Al5GaAs3I3 (Cm)

This crystal was derived from Ga2AsI (Cm; itself made from GaTe by substitution) by replacing 83.3% of the Ga by Al in an ordered pattern.

How was it computed?
Structure relaxed by rVV10 in a DFT program.

Computing times, on virtual CPUs of a shared Intel Xeon (Granite Rapids) server
Method | k-points | One run
rVV10 | 8×8×3 | 3.1 min on 2 CPUs
One run is the wall time to compute the 12-atom cell from scratch, at fixed geometry with those k-points, plus any analysis of its bands, orbitals and charges, which differs between methods.

An atom moved by 1.1 Å as the cell relaxed, so its bonds may not be those that it was built with. The formation energy's elemental references include the I2 molecule. The density of states is a broadened average over interpolated bands, and can be 20% or more from the value at the Fermi level itself. The geometry comes from the rVV10 functional, which tends to make lattice constants too large, by up to about 3%.

Where are the atoms?
The crystal is monoclinic (Cm). Its primitive cell in POSCAR format:
Al5GaAs3I3
1.0
0 -4.0598 0
-8.2063 2.0299 0.0484
2.8441 0 -10.5341
Al Ga As I
5 1 3 3
Direct
0.1458 0.2915 0.3337
0.2999 0.5999 0.2776
0.7475 0.4951 0.6793
0.5875 0.175 0.1293
0.4511 0.9022 0.9458
0.7556 0.5112 0.4506
0.1698 0.3397 0.0961
0.8833 0.7666 0.3611
0.5584 0.1168 0.3473
0.8339 0.6677 0.9638
0.1409 0.2818 0.716
0.4262 0.8524 0.6994

What does the calculation predict?
Formation energy (eV/atom): rVV10 gives −0.309
Volume per atom (Å³): rVV10 gives 29.20
Density of states within 0.4 eV of E_F (states/eV per atom): rVV10 gives 0.21

It has no band gap in rVV10.